Orthorhombic TaV3Pt4 from first principles

TaV3Pt4 was derived from VPt (Pmma) by replacing 25% of the V by Ta in an ordered pattern.

Structure relaxed by r2SCAN in our DFT code. Also run on that structure: RPA@r2SCAN (VASP). Relaxed separately: the hybrid HSE06 (our DFT code) and the machine-learned potential SevenNet-0.

Computing times, on virtual CPUs of a shared AMD EPYC server
Method | k-points | One run
r2SCAN (our DFT code) | 9×9×9 | 2.2 min on 1 CPU
r2SCAN (GPAW) | 9×9×9 | not given
MS0 (VASP) | 9×9×9 | not given
r2SCAN+D3(BJ) (our DFT code) | 9×9×9 | 80 s on 1 CPU
HSE06 (our DFT code) | 7×7×7 | 73 s on 8 CPUs
HSEsol (our DFT code) | 7×7×7 | 83 s on 6 CPUs
RPA@r2SCAN (VASP) | n/a | not given
SevenNet-0 | n/a | under 1 s on 1 CPU
One run is the wall time to compute the 8-atom cell from scratch, at fixed geometry with those k-points, plus any analysis of its bands, orbitals and charges, which differs between methods. The RPA's time for a cell covers about twenty starts of its program, on the primitive cell and several k-meshes, which count as one run.

The RPA's numerical error is about 5 meV per atom in a crystal with a clear gap and 15 in one without, or at times three times that, so it doesn't resolve smaller differences. HSE06 tends to make a metal's bands too wide and its moments too large, so a GGA is often nearer to measurement. The density of states is a broadened average over interpolated bands, and can be 20% or more from the value at the Fermi level itself.

The crystal is orthorhombic (Fmm2). Its primitive cell in POSCAR format:
TaV3Pt4
1.0
-4.4588 2.7063 0
4.4588 2.7063 0
0 2.7063 -4.8456
Ta V Pt
1 3 4
Direct
0.7093 0.4593 0.8315
0.2101 0.9601 0.8297
0.2756 0.5496 0.1748
0.7996 0.0256 0.1748
0.2172 0.9672 0.3196
0.7131 0.4631 0.3196
0.2875 0.5375 0.675
0.7875 0.0375 0.675

Formation energy (eV/atom): r2SCAN gives −0.616, HSE06 gives −0.663, RPA@r2SCAN gives −0.639, SevenNet-0 gives −0.619
Volume per atom (Å³): r2SCAN gives 14.62, HSE06 gives 14.49, SevenNet-0 gives 15.13
Bulk modulus (GPa): SevenNet-0 gives 221
Density of states within 0.4 eV of E_F (states/eV per atom): r2SCAN gives 0.89, HSE06 gives 0.61

It has no band gap in r2SCAN, and the states at the Fermi level are mainly V d. It has none in HSE06 or HSEsol either.

At 0 K, SevenNet-0 finds no imaginary vibration in a supercell of 64 atoms. In RPA@r2SCAN (VASP), at the r2SCAN geometry, this crystal's energy of mixing from VPt and TaPt in the Pmma structure is −1.2 meV/atom. Between two structures, the frozen 4f shell of Ta can add up to 5 meV per atom for each 1% by which their volumes differ.